Relaxed structures: WN

In WN, a fraction x of the N atoms was replaced by P. Every composition used one cell of 6 atoms with 3 of these sites, and the atoms and the lattice relaxed.

W3PN2 (R32), unstable to distortion according to a learned potential, relaxed in r2SCAN (VASP):
{"group": "R32", "cell": {"a": 5.248, "c": 9.004}, "sites": [["N", "6c", 0, 0, 0.3435], ["P", "3a", 0, 0, 0], ["W", "9e", 0, 0.69, 0.5]]}

W3PN2 (R32), unstable to distortion according to a learned potential, relaxed in LDA (Quantum ESPRESSO):
{"group": "R32", "cell": {"a": 5.189, "c": 8.906}, "sites": [["N", "6c", 0, 0, 0.1594], ["P", "3b", 0, 0, 0.5], ["W", "9d", 0, 0.6902, 0]]}

W3P2N (R32), relaxed in r2SCAN (VASP):
{"group": "R32", "cell": {"a": 5.442, "c": 9.224}, "sites": [["N", "3a", 0, 0, 0], ["P", "6c", 0, 0, 0.3433], ["W", "9e", 0, 0.6419, 0.5]]}

W3P2N (R32), relaxed in LDA (Quantum ESPRESSO):
{"group": "R32", "cell": {"a": 5.402, "c": 9.079}, "sites": [["N", "3a", 0, 0, 0], ["P", "6c", 0, 0, 0.349], ["W", "9e", 0, 0.631, 0.5]]}
